Relaxed structures: Zr2TiTe6

One point defect at a time was put into a sheet of Zr2TiTe6: Te vacancy (next to 2 Ti and 1 Zr); Zr-on-Te antisite (next to 2 Ti and 1 Zr); Ti-on-Zr antisite. The perfect cell has 27 atoms. Its lattice was held, and the atoms relaxed.

A sheet of Zr2TiTe6, relaxed in r2SCAN:
27
Lattice="-5.9229 -10.2568 0 11.8457 0 0 0 0 16.6455" pbc="T T F"
Te 0 -4.566 6.528
Te 3.949 -4.566 6.528
Te 7.897 -4.566 6.528
Te -1.974 -8.059 6.588
Te 1.974 -8.059 6.588
Te 5.923 -8.059 6.588
Te 1.974 -1.051 6.629
Te 5.923 -1.051 6.629
Te 9.871 -1.051 6.629
Zr -3.949 -6.861 8.336
Zr 0 -6.861 8.336
Zr 3.949 -6.861 8.336
Zr 1.974 -3.395 8.31
Zr 5.923 -3.395 8.31
Zr 9.871 -3.395 8.31
Ti 0 0 8.323
Ti 3.949 0 8.323
Ti 7.897 0 8.323
Te -3.949 -9.206 10.016
Te 0 -9.206 10.016
Te 3.949 -9.206 10.016
Te -1.974 -5.69 10.117
Te 1.974 -5.69 10.117
Te 5.923 -5.69 10.117
Te 0 -2.198 10.057
Te 3.949 -2.198 10.057
Te 7.897 -2.198 10.057

A sheet of Zr2TiTe6, relaxed in PBEsol:
27
Lattice="-5.7033 -9.9002 0 11.4066 0 0 0 0 16.6455" pbc="T T F"
Te -1.901 -7.795 6.521
Te 1.901 -7.795 6.521
Te 5.703 -7.795 6.521
Te 0 -4.395 6.479
Te 3.802 -4.395 6.479
Te 7.604 -4.395 6.479
Te 1.901 -1.016 6.582
Te 5.703 -1.016 6.582
Te 9.506 -1.016 6.582
Zr -3.802 -6.618 8.32
Zr 0 -6.618 8.32
Zr 3.802 -6.618 8.32
Zr 1.901 -3.282 8.326
Zr 5.703 -3.282 8.326
Zr 9.506 -3.282 8.326
Ti 0 0 8.323
Ti 3.802 0 8.323
Ti 7.604 0 8.323
Te -3.802 -8.884 10.064
Te 0 -8.884 10.064
Te 3.802 -8.884 10.064
Te 0 -2.105 10.124
Te 3.802 -2.105 10.124
Te 7.604 -2.105 10.124
Te -1.901 -5.505 10.166
Te 1.901 -5.505 10.166
Te 5.703 -5.505 10.166

A neutral Te vacancy (next to 2 Ti and 1 Zr) in a sheet of Zr2TiTe6, 27-atom cell, relaxed in r2SCAN:
26
Lattice="-5.9229 -10.2568 0 11.8457 0 0 0 0 16.6455" pbc="T T F"
Te 5.923 -8.06 6.535
Te 0 -4.567 6.502
Te 4.008 -4.5 6.531
Te 7.838 -4.5 6.531
Te -1.975 -8.155 6.583
Te 1.975 -8.155 6.583
Te 1.997 -1.043 6.623
Te 9.849 -1.043 6.623
Zr -3.93 -6.852 8.23
Zr 3.93 -6.852 8.23
Zr 0 -6.848 8.307
Zr -1.96 -3.394 8.309
Zr 1.96 -3.394 8.309
Ti 0 -0.001 8.274
Ti -2.305 -10.117 8.501
Ti 2.305 -10.117 8.501
Zr 5.923 -3.662 8.495
Te 0 -9.308 9.828
Te 3.972 -2.168 9.99
Te 7.874 -2.168 9.99
Te -4.079 -9.1 10.122
Te 4.079 -9.1 10.122
Te -1.973 -5.711 10.084
Te 1.973 -5.711 10.084
Te 0 -2.198 10.062
Te 5.923 -5.813 10.179

A neutral Te vacancy (next to 2 Ti and 1 Zr) in a sheet of Zr2TiTe6, 27-atom cell, relaxed in PBEsol:
26
Lattice="-5.7033 -9.9002 0 11.4066 0 0 0 0 16.6455" pbc="T T F"
Te -1.901 -7.897 6.529
Te 1.901 -7.897 6.529
Te 5.703 -7.779 6.488
Te 0 -4.41 6.473
Te 3.855 -4.358 6.462
Te 7.552 -4.358 6.462
Te 1.919 -0.987 6.581
Te 9.487 -0.987 6.581
Zr -3.792 -6.612 8.244
Zr 3.792 -6.612 8.244
Zr 0 -6.637 8.291
Zr 1.918 -3.272 8.297
Zr 9.489 -3.272 8.297
Ti 0 -0.008 8.286
Zr 5.703 -3.495 8.446
Ti -2.171 -9.776 8.494
Ti 2.171 -9.776 8.494
Te 0 -8.955 9.959
Te -1.892 -5.501 10.121
Te 1.892 -5.501 10.121
Te 0 -2.121 10.095
Te 3.824 -2.098 10.068
Te 7.583 -2.098 10.068
Te -3.913 -8.794 10.151
Te 3.913 -8.794 10.151
Te 5.703 -5.591 10.197

A neutral Zr-on-Te antisite (next to 2 Ti and 1 Zr) in a sheet of Zr2TiTe6, 27-atom cell, relaxed in r2SCAN:
27
Lattice="-5.9229 -10.2568 0 11.8457 0 0 0 0 16.6455" pbc="T T F"
Te -2.045 -8.212 6.547
Te 2.045 -8.212 6.547
Te 5.923 -8.101 6.53
Te 0 -4.585 6.453
Te 3.993 -4.508 6.518
Te 7.852 -4.508 6.518
Te 1.984 -1.136 6.594
Te 9.862 -1.136 6.594
Zr 0 -10.156 6.854
Zr 0 -6.812 8.205
Zr -3.963 -6.878 8.271
Zr 3.963 -6.878 8.271
Zr -1.953 -3.435 8.328
Zr 1.953 -3.435 8.328
Ti 0 -0.001 8.323
Zr 5.923 -3.442 8.372
Ti 3.59 -0.079 8.536
Ti 8.255 -0.079 8.536
Te 0 -9.393 9.655
Te -4.109 -9.108 10.115
Te 4.109 -9.108 10.115
Te -1.948 -5.797 10.053
Te 1.948 -5.797 10.053
Te 5.923 -5.702 10.089
Te 3.901 -2.301 10.12
Te 7.945 -2.301 10.12
Te 0 -2.241 10.068

A neutral Zr-on-Te antisite (next to 2 Ti and 1 Zr) in a sheet of Zr2TiTe6, 27-atom cell, relaxed in PBEsol:
27
Lattice="-5.7033 -9.9002 0 11.4066 0 0 0 0 16.6455" pbc="T T F"
Te 0 -4.456 6.416
Te -1.983 -7.941 6.517
Te 1.983 -7.941 6.517
Te 5.703 -7.805 6.481
Te 3.867 -4.332 6.476
Te 7.539 -4.332 6.476
Te 1.876 -1.102 6.523
Te 9.531 -1.102 6.523
Zr 5.703 -0.002 6.826
Zr 0 -6.572 8.231
Zr 3.841 -6.624 8.276
Zr 7.566 -6.624 8.276
Zr -1.9 -3.32 8.315
Zr 1.9 -3.32 8.315
Ti 0 -0.038 8.317
Zr 5.703 -3.231 8.387
Ti 3.405 -0.069 8.509
Ti 8.002 -0.069 8.509
Te 0 -9.141 9.626
Te -1.874 -5.582 10.108
Te 1.874 -5.582 10.108
Te 5.703 -5.463 10.132
Te 0 -2.15 10.106
Te -3.957 -8.787 10.168
Te 3.957 -8.787 10.168
Te 3.721 -2.216 10.205
Te 7.685 -2.216 10.205

A neutral Ti-on-Zr antisite in a sheet of Zr2TiTe6, 27-atom cell, relaxed in r2SCAN:
27
Lattice="-5.9229 -10.2568 0 11.8457 0 0 0 0 16.6455" pbc="T T F"
Te 0 -4.561 6.527
Te -1.98 -8.063 6.585
Te 1.98 -8.063 6.585
Te 5.923 -8.058 6.594
Te 4.02 -4.525 6.579
Te 7.826 -4.525 6.579
Te 1.974 -1.049 6.63
Te 9.872 -1.049 6.63
Te 5.923 -1.135 6.681
Zr -3.956 -6.85 8.339
Zr 0 -6.866 8.324
Zr 3.956 -6.85 8.339
Zr 1.989 -3.393 8.307
Ti 5.923 -3.393 8.309
Zr 9.856 -3.393 8.307
Ti 0 -0.001 8.336
Ti 3.955 -0.012 8.322
Ti 7.891 -0.012 8.322
Te -3.942 -9.206 10.02
Te 0 -9.208 10.015
Te 3.942 -9.206 10.02
Te 4.022 -2.237 10.006
Te 7.824 -2.237 10.006
Te -1.973 -5.688 10.113
Te 1.973 -5.688 10.113
Te 5.923 -5.605 10.068
Te 0 -2.206 10.059

A neutral Ti-on-Zr antisite in a sheet of Zr2TiTe6, 27-atom cell, relaxed in PBEsol:
27
Lattice="-5.7033 -9.9002 0 11.4066 0 0 0 0 16.6455" pbc="T T F"
Te -1.902 -7.798 6.525
Te 1.902 -7.798 6.525
Te 5.703 -7.791 6.521
Te 0 -4.392 6.483
Te 3.875 -4.352 6.53
Te 7.532 -4.352 6.53
Te 5.703 -1.1 6.635
Te 1.908 -1.019 6.58
Te 9.499 -1.019 6.58
Ti 5.703 -9.893 8.324
Zr -3.805 -6.607 8.32
Zr 0 -6.619 8.322
Zr 3.805 -6.607 8.32
Zr 1.91 -3.278 8.326
Ti 5.703 -3.29 8.323
Zr 9.496 -3.278 8.326
Ti 3.807 -0.01 8.322
Ti 7.599 -0.01 8.322
Te -3.8 -8.884 10.061
Te 0 -8.895 10.066
Te 3.8 -8.884 10.061
Te 5.703 -5.415 10.114
Te 0 -2.112 10.121
Te 3.878 -2.147 10.071
Te 7.528 -2.147 10.071
Te -1.908 -5.502 10.168
Te 1.908 -5.502 10.168
